Relaxed structures: Hf3AuCu2Zn3

In Hf3AuCu2Zn3, one Hf atom in 9 was replaced by Sc, Zr or Ta. All runs used one cell of 27 atoms, in which the atoms and the lattice relaxed.

Hf3AuCu2Zn3 (P31m), relaxed in r2SCAN (doubtful):
{"group": "P31m", "cell": {"a": 6.953, "c": 3.521}, "sites": [["Au", "1a", 0, 0, 0.9999], ["Cu", "2b", "1/3", "2/3", 0.5], ["Hf", "3c", 0, 0.4074, 0.0001], ["Zn", "3c", 0, 0.7225, 0.4999]]}

Hf3AuCu2Zn3 (P31m), relaxed in PBEsol:
{"group": "P31m", "cell": {"a": 6.956, "c": 3.453}, "sites": [["Au", "1a", 0, 0, 0.9999], ["Cu", "2b", "1/3", "2/3", 0.5001], ["Hf", "3c", 0, 0.4044, 0], ["Zn", "3c", 0, 0.72, 0.5]]}

Hf3AuCu2Zn3 (P31m), relaxed in r2SCAN+D3(BJ):
{"group": "P31m", "cell": {"a": 6.93, "c": 3.486}, "sites": [["Au", "1a", 0, 0, 0.9999], ["Cu", "2b", "1/3", "2/3", 0.5001], ["Hf", "3c", 0, 0.4069, 0.0001], ["Zn", "3c", 0, 0.7219, 0.4999]]}

Hf3AuCu2Zn3 (P31m), relaxed in HSE06:
{"group": "P31m", "cell": {"a": 7.022, "c": 3.525}, "sites": [["Au", "1a", 0, 0, 0.9998], ["Cu", "2b", "1/3", "2/3", 0.5001], ["Hf", "3c", 0, 0.4073, 0.0001], ["Zn", "3c", 0, 0.7233, 0.4999]]}

Sc substituting for Hf in Hf3AuCu2Zn3 (P31m), 1 in 9, relaxed in r2SCAN:
27
Lattice="3.4803 6.0212 -3.5303 3.4748 -6.0184 -3.5311 -6.9547 -0.0034 -3.5303" pbc="T T T"
Zn -0.97 -1.67 -8.819
Zn 1.932 0.005 -8.819
Zn -0.965 1.672 -8.833
Hf -2.053 -3.574 -7.059
Hf 1.418 -2.457 -7.057
Hf -2.841 0.015 -7.067
Au -0.006 0.01 -7.066
Hf 4.122 -0.009 -7.059
Hf 1.407 2.468 -7.067
Sc -2.063 3.573 -7.062
Au -3.471 6.012 -7.06
Zn 2.514 -4.355 -5.292
Cu 0.001 -4.017 -5.287
Cu -3.467 -2.005 -5.337
Cu 3.478 -2.009 -5.287
Zn -0.953 -1.665 -5.299
Zn -5.022 0.001 -5.3
Zn 1.918 -0.007 -5.299
Zn -0.965 1.671 -5.293
Cu -3.478 2 -5.265
Cu 3.47 2 -5.337
Cu 0.006 4.012 -5.265
Zn 2.51 4.35 -5.3
Hf 1.415 -2.452 -3.533
Hf -2.836 -0.01 -3.528
Au 0.001 -0.001 -3.525
Hf 1.427 2.451 -3.528

Sc substituting for Hf in Hf3AuCu2Zn3 (P31m), 1 in 9, relaxed in PBEsol:
27
Lattice="3.475 6.0152 -3.4726 3.472 -6.0136 -3.473 -6.9468 -0.0019 -3.4726" pbc="T T T"
Zn -0.974 -1.68 -8.676
Zn 1.942 0.004 -8.676
Zn -0.971 1.682 -8.683
Hf -2.059 -3.581 -6.944
Hf 1.41 -2.442 -6.942
Hf -2.822 0.014 -6.949
Au -0.004 0.007 -6.95
Hf 4.131 -0.008 -6.944
Hf 1.398 2.451 -6.949
Sc -2.069 3.584 -6.946
Au -3.47 6.01 -6.943
Zn 2.506 -4.34 -5.208
Cu 0.001 -4.012 -5.202
Cu -3.465 -2.003 -5.246
Cu 3.474 -2.007 -5.202
Zn -0.961 -1.676 -5.212
Zn -5.006 0.001 -5.212
Zn 1.932 -0.006 -5.212
Zn -0.971 1.681 -5.209
Cu -3.474 2 -5.18
Cu 3.467 2 -5.246
Cu 0.004 4.009 -5.18
Zn 2.502 4.336 -5.212
Hf 1.409 -2.44 -3.475
Hf -2.82 -0.01 -3.471
Au 0.001 -0.002 -3.47
Hf 1.418 2.437 -3.471

Sc substituting for Hf in Hf3AuCu2Zn3 (P31m), 1 in 9, relaxed in HSE06:
27
Lattice="3.5047 6.0687 -3.5507 3.5041 -6.0694 -3.5523 -7.008 -0.0008 -3.5507" pbc="T T T"
Zn -0.967 -1.675 -8.867
Zn 1.934 0 -8.867
Zn -0.966 1.673 -8.884
Hf -2.063 -3.6 -7.099
Hf 1.436 -2.486 -7.097
Hf -2.864 0.017 -7.108
Au -0.003 0.006 -7.104
Hf 4.149 -0.013 -7.099
Hf 1.417 2.489 -7.108
Sc -2.08 3.602 -7.106
Au -3.499 6.061 -7.102
Cu -3.493 -2.02 -5.377
Cu 3.496 2.015 -5.377
Zn 2.542 -4.402 -5.32
Cu 0.002 -4.053 -5.312
Cu 3.509 -2.028 -5.312
Zn -0.953 -1.67 -5.327
Zn -5.073 0.004 -5.337
Zn 1.923 -0.01 -5.327
Zn -0.968 1.676 -5.329
Cu -3.505 2.018 -5.291
Cu 0.005 4.044 -5.291
Zn 2.533 4.395 -5.337
Hf 1.428 -2.473 -3.553
Hf -2.867 -0.004 -3.55
Hf 1.437 2.481 -3.55
Au -0.002 0.004 -3.548

Zr substituting for Hf in Hf3AuCu2Zn3 (P31m), 1 in 9, relaxed in r2SCAN:
27
Lattice="3.4855 6.0239 -3.5285 3.4743 -6.0176 -3.5289 -6.9596 -0.0066 -3.5285" pbc="T T T"
Zn -0.968 -1.669 -8.824
Zn 1.929 0.004 -8.824
Zn -0.965 1.672 -8.84
Hf -2.07 -3.569 -7.06
Hf -2.846 0.002 -7.06
Au -0.011 0.019 -7.064
Hf 4.126 0.008 -7.06
Hf 1.421 2.466 -7.06
Zr -2.05 3.551 -7.053
Hf 1.408 -2.439 -7.046
Zn 2.51 -4.347 -5.303
Cu -0.006 -4.013 -5.304
Cu -3.471 -2.008 -5.315
Cu 3.478 -2.002 -5.304
Zn -0.964 -1.663 -5.301
Zn -5.024 -0.01 -5.282
Zn 1.923 0.003 -5.301
Zn -0.961 1.665 -5.265
Cu -3.481 1.995 -5.26
Cu 3.474 2.001 -5.315
Cu 0.013 4.012 -5.26
Zn 2.52 4.346 -5.282
Au 3.47 -6.01 -3.534
Hf 1.416 -2.453 -3.546
Hf -2.829 -0.015 -3.523
Au 0.006 -0.01 -3.516
Hf 1.428 2.443 -3.523

Zr substituting for Hf in Hf3AuCu2Zn3 (P31m), 1 in 9, relaxed in PBEsol:
27
Lattice="3.4876 6.0283 -3.4566 3.4769 -6.0222 -3.4567 -6.9644 -0.0062 -3.4566" pbc="T T T"
Zn -0.976 1.69 -8.657
Zn -0.979 -1.687 -8.645
Zn 1.95 0.004 -8.645
Hf -2.082 -3.591 -6.915
Hf 1.399 -2.424 -6.905
Hf -2.826 0.003 -6.916
Au -0.009 0.016 -6.921
Hf 4.151 0.008 -6.915
Hf 1.41 2.448 -6.916
Zr -2.064 3.575 -6.909
Zn 2.502 -4.333 -5.193
Cu -0.005 -4.016 -5.194
Cu -3.473 -2.009 -5.204
Cu 3.48 -2.004 -5.194
Zn -0.974 -1.681 -5.192
Zn -5.01 -0.01 -5.174
Zn 1.943 0.003 -5.192
Zn -0.971 1.682 -5.161
Cu -3.483 1.997 -5.157
Cu 3.477 2.003 -5.204
Cu 0.012 4.015 -5.157
Zn 2.513 4.333 -5.174
Au 3.473 -6.016 -3.461
Hf 1.406 -2.435 -3.47
Hf -2.81 -0.014 -3.452
Hf 1.417 2.426 -3.452
Au 0.005 -0.009 -3.444

Zr substituting for Hf in Hf3AuCu2Zn3 (P31m), 1 in 9, relaxed in HSE06:
27
Lattice="3.5217 6.0837 -3.5292 3.5078 -6.0757 -3.5293 -7.0295 -0.008 -3.5292" pbc="T T T"
Zn -0.975 -1.683 -8.829
Zn 1.945 0.003 -8.829
Zn -0.974 1.687 -8.834
Hf -2.093 -3.605 -7.061
Hf 1.423 -2.465 -7.051
Hf -2.873 -0.002 -7.06
Au -0.008 0.014 -7.067
Hf 4.168 0.01 -7.061
Hf 1.438 2.487 -7.06
Zr -2.073 3.59 -7.054
Zn 2.536 -4.392 -5.302
Cu -0.005 -4.052 -5.304
Cu -3.507 -2.029 -5.305
Cu 3.511 -2.022 -5.304
Zn -0.972 -1.676 -5.301
Zn -5.081 -0.012 -5.28
Zn 1.938 0.004 -5.301
Zn -0.969 1.678 -5.275
Cu -3.516 2.014 -5.273
Cu 3.51 2.023 -5.305
Cu 0.014 4.052 -5.273
Zn 2.551 4.394 -5.28
Au 3.503 -6.067 -3.531
Hf 1.429 -2.476 -3.542
Hf -2.855 -0.01 -3.526
Au 0.005 -0.009 -3.517
Hf 1.436 2.467 -3.526

Ta substituting for Hf in Hf3AuCu2Zn3 (P31m), 1 in 9, relaxed in r2SCAN:
27
Lattice="3.4922 6.055 -3.4422 3.5001 -6.0623 -3.4471 -6.9899 0.0031 -3.4422" pbc="T T T"
Au -0.027 0.046 -10.297
Zn -0.962 -1.719 -8.649
Zn 1.97 -0.026 -8.649
Zn -0.988 1.712 -8.477
Hf 1.445 -2.502 -6.969
Hf -2.08 -3.58 -6.885
Hf -2.801 -0.1 -6.863
Au 0.045 -0.079 -6.885
Hf 4.14 0.012 -6.885
Hf 1.487 2.376 -6.863
Ta -2.137 3.701 -6.89
Cu -3.507 2.017 -5.356
Cu 0.007 4.045 -5.356
Zn -0.986 1.708 -5.305
Zn 2.513 -4.353 -5.158
Cu 0.021 -4.038 -5.165
Cu 3.486 -2.037 -5.165
Zn -5.062 0.001 -5.156
Zn 2.53 4.385 -5.156
Zn -0.97 -1.729 -5.133
Zn 1.982 -0.025 -5.133
Cu -3.495 -2.027 -4.977
Cu 3.503 2.014 -4.977
Au -0.011 0.02 -3.479
Hf -2.814 0.096 -3.473
Hf 1.324 2.485 -3.473
Hf 1.425 -2.467 -3.367

Ta substituting for Hf in Hf3AuCu2Zn3 (P31m), 1 in 9, relaxed in PBEsol:
27
Lattice="3.493 6.0573 -3.3782 3.5014 -6.0646 -3.3822 -6.9923 0.0036 -3.3782" pbc="T T T"
Au -0.025 0.044 -10.103
Zn -0.971 -1.733 -8.486
Zn 1.986 -0.025 -8.486
Zn -0.997 1.726 -8.323
Hf -2.088 -3.598 -6.755
Hf 1.434 -2.484 -6.837
Au 0.042 -0.073 -6.757
Hf 4.16 0.009 -6.755
Ta -2.147 3.718 -6.761
Hf -2.784 -0.097 -6.735
Hf 1.476 2.362 -6.735
Cu -3.51 2.018 -5.256
Cu 0.008 4.049 -5.256
Zn -0.995 1.724 -5.206
Zn 2.508 -4.344 -5.059
Cu 0.022 -4.038 -5.068
Cu 3.486 -2.038 -5.068
Zn -5.048 0.002 -5.062
Zn 2.522 4.373 -5.062
Zn -0.974 -1.741 -5.037
Zn 1.995 -0.027 -5.037
Cu -3.494 -2.027 -4.884
Cu 3.502 2.013 -4.884
Au -0.012 0.02 -3.415
Hf -2.795 0.094 -3.408
Hf 1.316 2.468 -3.408
Hf 1.414 -2.45 -3.306

Ta substituting for Hf in Hf3AuCu2Zn3 (P31m), 1 in 9, relaxed in r2SCAN+D3(BJ):
27
Lattice="3.4796 6.0327 -3.4105 3.487 -6.0396 -3.415 -6.9643 0.0029 -3.4105" pbc="T T T"
Au -0.027 0.046 -10.201
Zn -0.962 -1.715 -8.569
Zn 1.966 -0.025 -8.569
Zn -0.986 1.709 -8.4
Hf 1.437 -2.489 -6.903
Hf -2.074 -3.569 -6.822
Hf -2.788 -0.098 -6.8
Au 0.044 -0.077 -6.822
Hf 4.128 0.012 -6.822
Hf 1.479 2.365 -6.8
Ta -2.13 3.689 -6.825
Zn -0.984 1.704 -5.254
Cu -3.495 2.008 -5.303
Cu 0.008 4.031 -5.303
Zn 2.503 -4.335 -5.11
Cu 0.02 -4.022 -5.118
Cu 3.473 -2.029 -5.118
Zn -0.967 -1.724 -5.086
Zn -5.04 0.001 -5.109
Zn 1.977 -0.024 -5.086
Zn 2.519 4.365 -5.109
Cu -3.481 -2.019 -4.934
Cu 3.489 2.005 -4.934
Au -0.011 0.02 -3.446
Hf -2.8 0.093 -3.44
Hf 1.32 2.472 -3.44
Hf 1.417 -2.455 -3.338

Ta substituting for Hf in Hf3AuCu2Zn3 (P31m), 1 in 9, relaxed in HSE06:
27
Lattice="3.5257 6.1104 -3.447 3.5317 -6.1171 -3.4526 -7.0546 0.0018 -3.447" pbc="T T T"
Au -0.03 0.051 -10.307
Zn -0.964 -1.733 -8.666
Zn 1.983 -0.032 -8.666
Zn -0.996 1.724 -8.475
Hf 1.46 -2.529 -6.993
Hf -2.107 -3.609 -6.897
Hf -2.822 -0.105 -6.874
Au 0.05 -0.086 -6.896
Hf 4.179 0.02 -6.897
Hf 1.502 2.392 -6.874
Ta -2.164 3.749 -6.899
Cu -3.538 2.031 -5.379
Cu 0.01 4.079 -5.379
Zn -0.991 1.717 -5.325
Zn 2.538 -4.396 -5.165
Cu 0.021 -4.075 -5.17
Cu 3.519 -2.056 -5.17
Zn -5.119 0.001 -5.161
Zn 2.558 4.433 -5.161
Zn -0.975 -1.743 -5.14
Zn 1.997 -0.027 -5.14
Cu -3.528 -2.046 -4.97
Cu 3.536 2.032 -4.97
Au -0.013 0.022 -3.488
Hf -2.836 0.095 -3.477
Hf 1.336 2.504 -3.477
Hf 1.437 -2.489 -3.359
